Monoclinic Mg8Rh2Au from first principles

The starting structure is a calculated one from the Alexandria database (agm003531737).

How was it computed?
The geometry is from r2SCAN (our DFT code, 500 eV cutoff) under symmetry constraints. Single-point runs followed with the hybrid HSE06 (our DFT code). Values from PBEsol (our DFT code) and the machine-learned potential MACE-MPA-0 follow a separate relaxation.

Computing times, on virtual CPUs of a shared AMD EPYC server
Method | k-points | One run
r2SCAN (our DFT code) | 8×8×6 | 1.7 min on 2 CPUs
r2SCAN (VASP) | 8×8×6 | not given
PBEsol (our DFT code) | 8×8×6 | 78 s on 2 CPUs
r2SCAN+SOC (our DFT code) | 8×8×6 | 2.4 min on 4 CPUs
HSE06 (our DFT code) | 8×8×6 | 96 s on 12 CPUs
MACE-MPA-0 | n/a | under 1 s on 1 CPU
One run is the wall time to compute the 11-atom cell from scratch, at fixed geometry with those k-points, plus any analysis of its bands, orbitals and charges, which differs between methods.

HSE06 tends to make a metal's bands too wide and its moments too large, so a GGA is often nearer to measurement. The density of states is a broadened average over interpolated bands, and can be 20% or more from the value at the Fermi level itself.

Where are the atoms?
The crystal is monoclinic (C2/m). Its primitive cell in fractional coordinates:
a, b, c = 7.571, 7.571, 6.695 Å; α, β, γ = 111.54°, 111.54°, 34.07°
Mg 0.1194 0.1194 0.4502
Mg 0.8806 0.8806 0.5498
Mg 0.1747 0.1747 0.9196
Mg 0.8253 0.8253 0.0804
Mg 0.3345 0.3345 0.7714
Mg 0.6655 0.6655 0.2286
Mg 0.4659 0.4659 0.2628
Mg 0.5341 0.5341 0.7372
Rh 0.2959 0.2959 0.3438
Rh 0.7041 0.7041 0.6562
Au 0 0 0

What does the calculation predict?
Property | r2SCAN | HSE06 | PBEsol | MACE-MPA-0
Formation energy (eV/atom) | −0.373 | n/a | −0.339 | −0.380
Volume per atom (Å³) | 18.05 | n/a | 17.92 | 18.54
Bulk modulus (GPa) | n/a | n/a | 64 | 59
Density of states within 0.4 eV of E_F (states/eV per atom) | 0.33 | 0.29 | 0.36 | n/a
Shear modulus (GPa) | n/a | n/a | 28 | 24
Debye temperature from elasticity (K) | n/a | n/a | 299 | 277

It has no band gap in r2SCAN. It has none in HSE06 either.

What is known of its stability?
At 0 K, PBEsol finds no imaginary vibration at the zone centre.